Crystal record: BiFe2GaO6 (R3)

This crystal was built from BiFe2AlO6 (R3; itself made from BiFeO3 by substitution) by replacing Al by Ga.

The geometry is from PBEsol (VASP, 520 eV cutoff) under symmetry constraints. Values from the machine-learned potential PET-OMat-S and r2SCAN (our DFT code) follow a separate relaxation.

Computing times, on virtual CPUs of a shared Intel Xeon (Granite Rapids) server
Method | k-points | One run
PBEsol (VASP) | 8×8×8 | not given
r2SCAN (our DFT code) | 8×8×8 | 3.1 min on 2 CPUs
HSE06 (our DFT code) | 4×4×4 | 2.5 min on 4 CPUs
PET-OMat-S | n/a | under 1 s on 1 CPU
One run is the wall time to compute the 10-atom cell from scratch, at fixed geometry with those k-points, plus any analysis of its bands, orbitals and charges, which differs between methods.

Spin-orbit coupling is left out of the properties listed below, though the crystal holds Bi. Bulk BiFe2GaO6 was computed with parallel spins. At its relaxed geometry under PBEsol, one antiparallel start ends about 70 meV per magnetic atom higher, and no other order was tried.

The crystal is trigonal (R3). Its primitive cell in POSCAR format:
BiFe2GaO6
1.0
2.5921 1.4965 4.5976
-2.5921 1.4965 4.5976
0 -2.9931 4.5976
O Ga Fe Bi
6 1 2 1
Direct
0.1115 0.8238 0.4398
0.8238 0.4398 0.1115
0.4398 0.1115 0.8238
0.5267 0.9395 0.3772
0.9395 0.3772 0.5267
0.3772 0.5267 0.9395
0.5141 0.5141 0.5141
0.2082 0.2082 0.2082
0.7237 0.7237 0.7237
0.9895 0.9895 0.9895

At 0 K, PET-OMat-S finds no imaginary vibration in a supercell of 80 atoms.

Property | Method and value
Band gap (eV) | PBEsol gives 0.00, r2SCAN gives 1.01
Formation energy (eV/atom) | PBEsol gives −1.363
Spin moment per atom (μB) | PBEsol gives 0.60, r2SCAN gives 1.00
Volume per atom (Å³) | PBEsol gives 10.70, PET-OMat-S gives 11.73
Bulk modulus (GPa) | PET-OMat-S gives 147

It has no band gap in PBEsol, and the states at the Fermi level are mainly Fe d.